GdWO4 (Cmmm)

This crystal was built from YWO4 (Cmmm) by replacing Y by Gd.

Structure relaxed by PBEsol in the program VASP. Also run on that structure: TASK (VASP) and the hybrid HSE06 (VASP). Relaxed separately: the machine-learned potential MACE-MPA-0.

Computing times, on virtual CPUs of a shared Intel Xeon server
Method | k-points | One run
PBEsol (VASP) | 8×8×11 | 5.3 min on 6 CPUs
r2SCAN (VASP) | 8×8×11 | 3.3 min on 8 CPUs
TASK (VASP) | 8×8×11 | 52 min on 2 CPUs
HSE06 (VASP) | 6×6×10 | 37 min on 16 CPUs
MACE-MPA-0 | n/a | under 1 s on 1 CPU
One run is the wall time to compute the 6-atom cell from scratch, at fixed geometry with those k-points, plus any analysis of its bands, orbitals and charges, which differs between methods. HSE06 (VASP) takes its exact exchange from every second k-point along each axis.

Spin-orbit coupling is left out of the properties listed below, though the crystal holds W. PBEsol: Without U the 4f levels lie too near the Fermi level. TASK: Without U the 4f levels lie too near the Fermi level. HSE06: An open 4f shell can settle in one of several states. TASK is a meta-GGA for band gaps, whose exchange depends strongly on the kinetic energy density, with LDA correlation. The density of states is a broadened average over interpolated bands, and can be 20% or more from the value at the Fermi level itself. Bulk GdWO4 was computed with parallel spins. At its relaxed geometry under PBEsol, one antiparallel start ends within 15 meV per magnetic atom, so the true order is left open.

The crystal is orthorhombic (Cmmm). Its primitive cell in extended XYZ format, in Å:
6
Lattice="0 -3.442 -3.4877 0 -3.442 3.4877 -3.3085 0 0" pbc="T T T"
O -1.654 -1.549 0
O -1.654 -5.335 0
O 0 -3.442 -1.201
O 0 -3.442 1.201
Gd 0 0 0
W -1.654 -3.442 0

At 0 K, MACE-MPA-0 finds no imaginary vibration in a supercell of 48 atoms.

Property | Method and value
Band gap (eV) | PBEsol gives 0.00, TASK gives 0.61
Formation energy (eV/atom) | PBEsol gives −2.628
Spin moment per atom (μB) | PBEsol gives 1.19, TASK gives 1.33, HSE06 gives 1.33
Volume per atom (Å³) | PBEsol gives 13.24, MACE-MPA-0 gives 14.00
Bulk modulus (GPa) | MACE-MPA-0 gives 158
Density of states at E_F (states/eV per atom) | PBEsol gives 0.43

It has no band gap in PBEsol, and the states at the Fermi level are mainly W d.